Orthorhombic RbFe2F5 from first principles

The starting structure is that of CsPd2F5 (Imma), with Pd replaced by Fe, and Cs replaced by Rb.

VASP relaxed the atoms and the lattice in PBE+U, with PBE PAW potentials (F, Fe_pv, Rb_sv), a 520 eV cutoff, Gaussian smearing of 0.05 eV, U = 5.3 eV on Fe d and 5×5×5 k-points along the computed cell's own vectors. r2SCAN was run once at that geometry, with no U, from the same starting spins. The spins are collinear and spin–orbit coupling is left out, so no moment has an orbital part. An atom's moment is the part within a sphere round it, so the atoms' moments needn't add up to the cell's. In a test, such moments on V to Ni lay typically 0.2 to 0.4 μB from measured ordered moments. In a test, a search of spin orders like the one below ended with antiparallel spins for three in four known antiferromagnets, and with parallel ones for seven in eight ferromagnets.

Computing times, on virtual CPUs of a shared Intel Xeon server
Method | k-points | Work | Runs | Total CPU time
PBE+U (VASP) | 5×5×5 | 1 cell of 16 atoms, relaxed | 7 | 12 h
r2SCAN (VASP) | 5×5×5 | 1 cell of 16 atoms, fixed geometry | 1 | 7.3 h
A total includes any relaxation, mostly from another method's geometry, and further runs for band edges, spin states, other properties or references, whose cells and meshes can differ.

The PBE+U formation energy is against the pure elements, each relaxed by the same method but with no U on Fe. It includes the fitted corrections of Wang et al. (2021) that the Materials Project uses: −0.462 eV for each F and −2.256 eV for each Fe. In a test on known compounds, such values lay typically 0.05 eV per atom from measured enthalpies, and over 0.18 in one case of ten. It doesn't show whether the crystal is stable against other compounds.

The crystal is orthorhombic (Imma). Its 16-atom cell in extended XYZ format, in Å:
16
Lattice="-3.2234 3.7743 5.4933 3.2234 -3.7743 5.4933 3.2234 3.7743 -5.4933" pbc="T T T"
F 1.648 4.281 -1.351
F 1.648 3.268 1.351
F 4.799 0.507 1.351
F 1.576 3.268 4.142
F 1.576 -0.507 6.845
F 1.576 0.507 4.142
F 0 1.887 6.278
F 3.223 1.887 -0.785
F 1.648 0.507 1.351
F -1.576 3.268 4.142
Fe 1.612 1.887 2.747
Fe -1.612 1.887 2.747
Fe 0 0 5.493
Fe 3.223 0 0
Rb 0 5.661 1.088
Rb 3.223 -1.887 4.406

Spin moments in μB, in the same order of atoms:
PBE+U: −0.02 0.05 −0.05 0.02 −0.02 0.05 0.00 0.00 0.02 −0.05 3.79 −3.79 3.78 −3.78 0.00 0.00
r2SCAN: −0.04 0.09 −0.09 0.04 −0.04 0.09 0.00 0.00 0.04 −0.09 3.74 −3.74 3.70 −3.70 0.00 0.00

Property | Method and value
Net spin moment of the 16-atom cell | PBE+U gives 0.00 μB, r2SCAN gives 0.00 μB
Formation energy | PBE+U gives −2.669 eV/atom
Volume | PBE+U gives 16.71 Å³ per atom

In PBE+U the state given has antiparallel spins that cancel, and a gap at the computed k-points. Its spins started with sizes of 5 μB on Fe. The crystal was first relaxed from a start with parallel spins, and two other patterns of signs were then tried at that geometry. The lower lay 15 meV per atom of Fe below the first state, so it was relaxed in its turn and is the one given. The first had parallel spins, with a net moment of 16.00 μB for this cell. An order that wasn't tried may lie lower. The relaxation kept the symmetry of the atoms and their starting spins. Any distortions of under 0.02 Å were then averaged out.